Relaxed structures: Hf2S

Films of Hf2S with (10-11) faces were cut to different thicknesses. Each has the bulk's composition, and bare surfaces. The in-plane lattice was held at the bulk's, and all atoms relaxed.

The (10-11) surface of Hf2S (P63/mmc), 5.6 Å film, relaxed in r2SCAN:
12
Lattice="3.381 0 0 -1.6905 12.1041 0 0 0 17.2133" pbc="T T F"
S 1.69 9.295 6.315
Hf 0 4.984 6.641
Hf 0 11.106 7.076
Hf 0 1.694 7.509
Hf 0 7.777 7.757
S 1.69 3.639 7.959
S 0 9.87 9.254
Hf 1.69 5.732 9.456
Hf 1.69 11.815 9.704
Hf 1.69 2.403 10.138
Hf 1.69 8.524 10.573
S 0 4.213 10.898

The (10-11) surface of Hf2S (P63/mmc), 5.6 Å film, relaxed in PBEsol:
12
Lattice="3.3458 0 0 -1.6729 12.0232 0 0 0 17.2133" pbc="T T F"
S 1.673 9.203 6.323
Hf 0 4.933 6.672
Hf 0 10.996 7.093
Hf 0 1.739 7.613
Hf 0 7.715 7.741
S 1.673 3.663 8
S 0 9.756 9.213
Hf 1.673 5.703 9.473
Hf 1.673 11.679 9.601
Hf 1.673 2.423 10.121
Hf 1.673 8.485 10.541
S 0 4.215 10.891

The (10-11) surface of Hf2S (P63/mmc), 8.4 Å film, relaxed in r2SCAN:
18
Lattice="3.381 0 0 -1.6905 12.1041 0 0 0 20.0222" pbc="T T F"
S 1.69 9.299 6.335
Hf 0 4.949 6.586
Hf 0 11.151 7.048
Hf 0 1.656 7.431
Hf 0 7.772 7.709
S 1.69 3.583 7.94
S 0 9.91 9.272
Hf 1.69 5.74 9.358
Hf 1.69 11.87 9.815
Hf 1.69 2.341 10.207
Hf 1.69 8.471 10.664
S 0 4.301 10.75
S 1.69 10.628 12.082
Hf 0 6.439 12.313
Hf 1.69 0.451 12.591
Hf 0 3.06 12.974
Hf 0 9.262 13.436
S 1.69 4.912 13.687

The (10-11) surface of Hf2S (P63/mmc), 8.4 Å film, relaxed in PBEsol:
18
Lattice="3.3458 0 0 -1.6729 12.0232 0 0 0 20.0222" pbc="T T F"
S 1.673 9.239 6.374
Hf 0 4.907 6.648
Hf 0 11.072 7.074
Hf 0 1.676 7.465
Hf 0 7.736 7.732
S 1.673 3.565 7.991
S 0 9.837 9.271
Hf 1.673 5.697 9.378
Hf 1.673 11.779 9.793
Hf 1.673 2.337 10.229
Hf 1.673 8.419 10.645
S 0 4.279 10.751
S 1.673 10.551 12.031
Hf 0 6.38 12.291
Hf 1.673 0.417 12.557
Hf 0 3.044 12.949
Hf 0 9.209 13.374
S 1.673 4.877 13.648

The (10-11) surface of Hf2S (P63/mmc), 11.2 Å film, relaxed in r2SCAN:
24
Lattice="3.381 0 0 -1.6905 12.1041 0 0 0 22.831" pbc="T T F"
S 1.69 9.292 6.321
Hf 0 4.937 6.572
Hf 0 11.152 7.016
Hf 0 1.643 7.397
Hf 0 7.763 7.688
S 1.69 3.564 7.927
Hf 1.69 5.726 9.324
S 0 9.925 9.258
Hf 1.69 11.892 9.805
Hf 1.69 2.335 10.21
Hf 1.69 8.463 10.628
S 0 4.281 10.731
S 1.69 10.632 12.1
Hf 0 6.45 12.203
Hf 1.69 0.474 12.621
Hf 0 3.021 13.027
Hf 0 9.187 13.507
S 1.69 4.988 13.573
S 0 11.349 14.904
Hf 1.69 7.15 15.143
Hf 0 1.166 15.434
Hf 1.69 3.761 15.815
Hf 1.69 9.976 16.259
S 0 5.621 16.51

The (10-11) surface of Hf2S (P63/mmc), 11.2 Å film, relaxed in PBEsol:
24
Lattice="3.3458 0 0 -1.6729 12.0232 0 0 0 22.831" pbc="T T F"
S 1.673 9.234 6.382
Hf 0 4.903 6.643
Hf 0 11.076 7.056
Hf 0 1.66 7.439
Hf 0 7.73 7.735
S 1.673 3.548 7.979
S 0 9.857 9.273
Hf 1.673 5.681 9.361
Hf 1.673 11.802 9.808
Hf 1.673 2.335 10.231
Hf 1.673 8.417 10.628
S 0 4.253 10.749
S 1.673 10.56 12.083
Hf 0 6.396 12.203
Hf 1.673 0.456 12.6
Hf 0 3.011 13.023
Hf 0 9.133 13.47
S 1.673 4.956 13.558
S 0 11.266 14.852
Hf 1.673 7.084 15.096
Hf 0 1.131 15.392
Hf 1.673 3.737 15.775
Hf 1.673 9.911 16.188
S 0 5.579 16.449
